Relaxed structures: SnGe

The amount of In in SnGe was varied, by putting it in place of one Sn atom in cells of 32, 16 and 8 atoms. In each cell the atoms and the lattice relaxed.

In substituting for Sn in SnGe (Pmma), 6.25% In, relaxed in PBEsol (GPAW):
{"group": "Fmm2", "cell": {"a": 17.014, "b": 17.326, "c": 12.376}, "sites": [["Ge", "8c", 0, 0.1247, 0.4927], ["Ge", "8c", 0, 0.1253, 0.9933], ["Ge", "16e", 0.1244, 0.1262, 0.3817], ["Ge", "16e", 0.1254, 0.1244, 0.8832], ["Ge", "16e", 0.2492, 0.1248, 0.493], ["In", "4a", 0, 0, 0.6101], ["Sn", "4a", 0, 0, 0.1153], ["Sn", "8b", 0.25, 0.25, 0.1152], ["Sn", "8c", 0, 0.2494, 0.6149], ["Sn", "8d", 0.1205, 0, 0.7605], ["Sn", "8d", 0.1256, 0, 0.2605], ["Sn", "8d", 0.2476, 0, 0.6169], ["Sn", "16e", 0.1252, 0.249, 0.7588]]}

In substituting for Sn in SnGe (Pmma), 6.25% In, relaxed in LDA (CP2K):
{"group": "Fmm2", "cell": {"a": 16.792, "b": 17.068, "c": 12.168}, "sites": [["Ge", "8c", 0, 0.1251, 0.4923], ["Ge", "8c", 0, 0.1252, 0.9936], ["Ge", "16e", 0.1245, 0.1263, 0.3814], ["Ge", "16e", 0.1255, 0.1246, 0.8832], ["Ge", "16e", 0.2491, 0.125, 0.4931], ["In", "4a", 0, 0, 0.6108], ["Sn", "4a", 0, 0, 0.1161], ["Sn", "8b", 0.25, 0.25, 0.1161], ["Sn", "8c", 0, 0.2495, 0.6156], ["Sn", "8d", 0.1213, 0, 0.7607], ["Sn", "8d", 0.1256, 0, 0.2597], ["Sn", "8d", 0.2478, 0, 0.6172], ["Sn", "16e", 0.1251, 0.249, 0.758]]}

In substituting for Sn in SnGe (Pmma), 12.5% In, relaxed in PBEsol (GPAW):
16
Lattice="8.3853 0 0 0 -8.6762 0 -4.1926 -4.3381 -6.2454" pbc="T T T"
Sn -1.032 -10.845 -5.321
Sn 3.128 -10.845 -5.321
Sn -0.948 -6.507 -5.34
Sn 3.045 -6.507 -5.34
Ge -1.054 -8.657 -3.811
Ge 3.15 -8.657 -3.811
Ge -1.054 -4.357 -3.811
Ge 3.15 -4.357 -3.811
Ge 1.048 -8.693 -2.415
Ge 5.241 -8.681 -2.431
Ge 1.048 -4.321 -2.415
Ge 5.241 -4.333 -2.431
In 5.241 -2.169 -1.009
Sn 1.048 -6.507 -0.904
Sn 5.241 -6.507 -0.942
Sn 1.048 -2.169 -0.85

In substituting for Sn in SnGe (Pmma), 12.5% In, relaxed in LDA (CP2K):
16
Lattice="8.2991 0 0 0 -8.5507 0 -4.1496 -4.2753 -6.1359" pbc="T T T"
Sn -1.023 -10.688 -5.243
Sn 3.098 -10.688 -5.243
Sn -0.958 -6.413 -5.246
Sn 3.033 -6.413 -5.246
Ge -1.046 -8.535 -3.745
Ge 3.121 -8.535 -3.745
Ge -1.046 -4.291 -3.745
Ge 3.121 -4.291 -3.745
Ge 1.037 -8.56 -2.376
Ge 5.187 -8.549 -2.388
Ge 1.037 -4.266 -2.376
Ge 5.187 -4.277 -2.388
In 5.187 -2.138 -0.976
Sn 1.037 -6.413 -0.874
Sn 5.187 -6.413 -0.91
Sn 1.037 -2.138 -0.842

In substituting for Sn in SnGe (Pmma), 25% In, relaxed in PBEsol (GPAW):
8
Lattice="-4.0203 4.3837 0 -4.0203 -4.3837 0 4.0203 0 6.394" pbc="T T T"
Sn -5.054 -2.192 0.987
Sn -4.997 2.192 0.987
Ge -5.025 0 2.484
Ge -1.005 0 2.484
Ge -3.015 -0.012 3.932
Ge 1.005 0.012 3.932
Sn 1.005 -2.192 5.398
In 1.005 2.192 5.371

In substituting for Sn in SnGe (Pmma), 25% In, relaxed in LDA (CP2K):
8
Lattice="-3.9779 4.3223 0 -3.9779 -4.3223 0 3.9779 0 6.2958" pbc="T T T"
Sn -4.989 -2.161 0.97
Sn -4.956 2.161 0.97
Ge -4.972 0 2.448
Ge -0.994 0 2.448
Ge -2.983 -0.005 3.866
Ge 0.994 0.005 3.866
Sn 0.994 -2.161 5.319
In 0.994 2.161 5.296
